Relaxed structures: TaNbC2

One point defect at a time was put into TaNbC2: C vacancy (next to 2 Nb and 3 Ta); Nb vacancy. The perfect cell has 32 atoms. Its lattice was held, and the atoms relaxed.

A neutral C vacancy (next to 2 Nb and 3 Ta) in TaNbC2 (P-6m2), 32-atom cell, relaxed in r2SCAN (VASP):
{"group": "P-6m2", "cell": {"a": 7.395, "c": 8.86}, "sites": [["C", "1b", 0, 0, 0.5], ["C", "2h", "1/3", "2/3", 0.2501], ["C", "3j", 0.5055, 0.011, 0], ["C", "3k", 0.5003, 0.0006, 0.5], ["C", "6n", 0.3282, 0.1641, 0.2495], ["Nb", "2g", 0, 0, 0.2609], ["Nb", "6n", 0.5006, 0.0013, 0.2475], ["Ta", "1c", "1/3", "2/3", 0], ["Ta", "1d", "1/3", "2/3", 0.5], ["Ta", "3j", 0.3208, 0.1604, 0], ["Ta", "3k", 0.3375, 0.1687, 0.5]]}

A neutral C vacancy (next to 2 Nb and 3 Ta) in TaNbC2 (P-6m2), 32-atom cell, relaxed in PBEsol (VASP):
{"group": "P-6m2", "cell": {"a": 7.36, "c": 8.796}, "sites": [["C", "1b", 0, 0, 0.5], ["C", "2h", "1/3", "2/3", 0.2498], ["C", "3j", 0.5055, 0.0109, 0], ["C", "3k", 0.5005, 0.001, 0.5], ["C", "6n", 0.3278, 0.1639, 0.2491], ["Nb", "2g", 0, 0, 0.2618], ["Nb", "6n", 0.5007, 0.0013, 0.2485], ["Ta", "1c", "1/3", "2/3", 0], ["Ta", "1d", "1/3", "2/3", 0.5], ["Ta", "3j", 0.3219, 0.161, 0], ["Ta", "3k", 0.3373, 0.1686, 0.5]]}

A neutral Nb vacancy in TaNbC2 (P-6m2), 32-atom cell, relaxed in r2SCAN (VASP):
{"group": "P-6m2", "cell": {"a": 7.395, "c": 8.86}, "sites": [["C", "1c", "1/3", "2/3", 0], ["C", "1d", "1/3", "2/3", 0.5], ["C", "2g", 0, 0, 0.2438], ["C", "3j", 0.3508, 0.1754, 0], ["C", "3k", 0.3287, 0.1643, 0.5], ["C", "6n", 0.0013, 0.5007, 0.2495], ["Nb", "1b", 0, 0, 0.5], ["Nb", "3j", 0.502, 0.0039, 0], ["Nb", "3k", 0.5013, 0.0026, 0.5], ["Ta", "2h", "1/3", "2/3", 0.2478], ["Ta", "6n", 0.3278, 0.1639, 0.2473]]}
